Relaxed structures: LaLuO3

In LaLuO3, a fraction x of the Lu atoms was replaced by Sc. Every composition used one cell of 20 atoms with 4 of these sites, and the atoms and the lattice relaxed.

LaLuO3 (Pnma), relaxed in r2SCAN+SOC:
{"group": "Pnma", "cell": {"a": 6.006, "b": 8.369, "c": 5.816}, "sites": [["La", "4c", 0.0491, 0.25, 0.4857], ["Lu", "4a", 0, 0, 0], ["O", "4c", 0.0502, 0.75, 0.1198], ["O", "8d", 0.1964, 0.5635, 0.6948]]}

La4Lu3ScO12 (P-1), relaxed in HSE06:
{"group": "P-1", "cell": {"a": 5.77, "b": 5.96, "c": 8.331, "alpha": 90.28, "beta": 90.1, "gamma": 90.03}, "sites": [["La", "2i", 0.0145, 0.4492, 0.2453], ["La", "2i", 0.484, 0.9523, 0.2446], ["Lu", "1b", 0, 0, 0.5], ["Lu", "1e", 0.5, 0.5, 0], ["Lu", "1h", 0.5, 0.5, 0.5], ["O", "2i", 0.1168, 0.9518, 0.7567], ["O", "2i", 0.1936, 0.6957, 0.4338], ["O", "2i", 0.194, 0.7065, 0.0595], ["O", "2i", 0.2931, 0.1955, 0.0589], ["O", "2i", 0.3054, 0.1958, 0.4315], ["O", "2i", 0.3806, 0.4501, 0.7506], ["Sc", "1a", 0, 0, 0]]}

La4Lu3ScO12 (P-1), relaxed in PBEsol:
{"group": "P-1", "cell": {"a": 5.742, "b": 5.926, "c": 8.26, "alpha": 90.23, "beta": 90.09, "gamma": 90.05}, "sites": [["La", "2i", 0.0146, 0.4483, 0.2454], ["La", "2i", 0.4843, 0.9514, 0.2449], ["Lu", "1b", 0, 0, 0.5], ["Lu", "1e", 0.5, 0.5, 0], ["Lu", "1h", 0.5, 0.5, 0.5], ["O", "2i", 0.1159, 0.9533, 0.7563], ["O", "2i", 0.1944, 0.6964, 0.4341], ["O", "2i", 0.1946, 0.7063, 0.0591], ["O", "2i", 0.2934, 0.196, 0.0588], ["O", "2i", 0.3048, 0.1963, 0.432], ["O", "2i", 0.381, 0.4512, 0.7505], ["Sc", "1a", 0, 0, 0]]}

La4Lu3ScO12 (P-1), relaxed in r2SCAN:
{"group": "P-1", "cell": {"a": 5.78, "b": 5.96, "c": 8.312, "alpha": 90.23, "beta": 90.08, "gamma": 90.04}, "sites": [["La", "2i", 0.0134, 0.4498, 0.2458], ["La", "2i", 0.4856, 0.9528, 0.2453], ["Lu", "1b", 0, 0, 0.5], ["Lu", "1e", 0.5, 0.5, 0], ["Lu", "1h", 0.5, 0.5, 0.5], ["O", "2i", 0.1135, 0.9549, 0.7561], ["O", "2i", 0.1932, 0.6952, 0.4365], ["O", "2i", 0.1945, 0.706, 0.058], ["O", "2i", 0.2939, 0.196, 0.0577], ["O", "2i", 0.3061, 0.1952, 0.4345], ["O", "2i", 0.3836, 0.4531, 0.7506], ["Sc", "1a", 0, 0, 0]]}

La2LuScO6 (P21/c), relaxed in HSE06:
{"group": "P2_1/c", "cell": {"a": 5.734, "b": 5.907, "c": 10.021, "beta": 124.66}, "sites": [["La", "4e", 0.2358, 0.5483, 0.2501], ["Lu", "2d", 0.5, 0, 0.5], ["O", "4e", 0.1321, 0.7055, 0.9388], ["O", "4e", 0.235, 0.195, 0.9409], ["O", "4e", 0.3566, 0.5444, 0.744], ["Sc", "2a", 0, 0, 0]]}

La2LuScO6 (P21/c), relaxed in PBEsol:
{"group": "P2_1/c", "cell": {"a": 5.708, "b": 5.875, "c": 9.958, "beta": 124.76}, "sites": [["La", "4e", 0.2359, 0.5493, 0.2502], ["Lu", "2d", 0.5, 0, 0.5], ["O", "4e", 0.133, 0.7052, 0.9392], ["O", "4e", 0.2356, 0.1953, 0.941], ["O", "4e", 0.3565, 0.5432, 0.7443], ["Sc", "2a", 0, 0, 0]]}

La2LuScO6 (P21/c), relaxed in r2SCAN+SOC:
{"group": "P2_1/c", "cell": {"a": 5.746, "b": 5.906, "c": 10.024, "beta": 124.77}, "sites": [["La", "4e", 0.2369, 0.5475, 0.25], ["Lu", "2d", 0.5, 0, 0.5], ["O", "4e", 0.1346, 0.7049, 0.9409], ["O", "4e", 0.2373, 0.1955, 0.9424], ["O", "4e", 0.3543, 0.5415, 0.7446], ["Sc", "2a", 0, 0, 0]]}

La4LuSc3O12 (P-1), relaxed in HSE06:
{"group": "P-1", "cell": {"a": 5.696, "b": 5.851, "c": 8.171, "alpha": 89.8, "beta": 89.87, "gamma": 89.98}, "sites": [["La", "2i", 0.014, 0.4543, 0.7545], ["La", "2i", 0.4876, 0.9511, 0.7543], ["Lu", "1b", 0, 0, 0.5], ["O", "2i", 0.1067, 0.9603, 0.2429], ["O", "2i", 0.2046, 0.693, 0.5596], ["O", "2i", 0.206, 0.7049, 0.9451], ["O", "2i", 0.2947, 0.2056, 0.9466], ["O", "2i", 0.3093, 0.204, 0.5593], ["O", "2i", 0.3943, 0.4612, 0.2486], ["Sc", "1a", 0, 0, 0], ["Sc", "1e", 0.5, 0.5, 0], ["Sc", "1h", 0.5, 0.5, 0.5]]}

LaScO3 (Pnma), relaxed in r2SCAN+SOC:
{"group": "Pnma", "cell": {"a": 5.795, "b": 8.097, "c": 5.678}, "sites": [["La", "4c", 0.0439, 0.25, 0.4891], ["O", "4c", 0.0322, 0.75, 0.098], ["O", "8d", 0.2041, 0.5521, 0.7043], ["Sc", "4a", 0, 0, 0]]}
